Crystal record: Y4Co3Ga16 (P4/mmm)

The starting structure is Materials Project mp-1191866.

VASP relaxed the atoms and the lattice in PBE, with PBE PAW potentials (Co, Ga_d, Y_sv), a 520 eV cutoff, Gaussian smearing of 0.1 eV and 5×5×3 k-points along the computed cell's own vectors. The spins are collinear and spin–orbit coupling is left out, so no moment has an orbital part. An atom's moment is the part within a sphere round it, so the atoms' moments needn't add up to the cell's.

Computing times, on virtual CPUs of a shared server
Method | k-points | Work | Runs | Total CPU time
PBE (VASP) | 5×5×3 | 1 cell of 23 atoms, relaxed | 4 | 8.2 h
A total includes any relaxation, mostly from another method's geometry, and further runs for band edges, spin states, other properties or references, whose cells and meshes can differ.

The PBE formation energy is against the pure elements, each relaxed by the same method, and has no fitted corrections. In a test on known compounds, such values lay typically 0.05 eV per atom from measured enthalpies, and over 0.18 in one case of ten. It doesn't show whether the crystal is stable against other compounds.

The crystal is tetragonal, P4/mmm (No. 123), with a = 6.035 Å, c = 11.130 Å. These and the sites are of the conventional cell, and the computed one has 23 atoms.

Element | Site | Position | Spin moment in PBE (μB)
Co | 2e | 0, 1/2, 1/2 | 0.00
Co | 1a | 0, 0, 0 | 0.00
Ga | 8r | 0.2494, 0.2494, 0.3848 | 0.00
Ga | 4j | 0.2805, 0.2805, 0 | 0.00
Ga | 2h | 1/2, 1/2, 0.1945 | 0.00
Ga | 2g | 0, 0, 0.2180 | 0.00
Y | 4i | 0, 1/2, 0.1955 | 0.00

Net spin moment of the 23-atom cell: PBE gives 0.00 μB
Formation energy: PBE gives −0.513 eV/atom
Volume: PBE gives 17.63 Å³ per atom

In PBE the state given has no atom with a moment of 0.1 μB or more, and no gap or one of under 0.1 eV. Its spins started with sizes of 2.5 μB on Co. The crystal was first relaxed from a start with parallel spins, and two other patterns of signs were then tried at that geometry. Both ended with much the same moments as the first. An order that wasn't tried may lie lower. The relaxation kept the symmetry of the atoms and their starting spins. Any distortions of under 0.02 Å were then averaged out.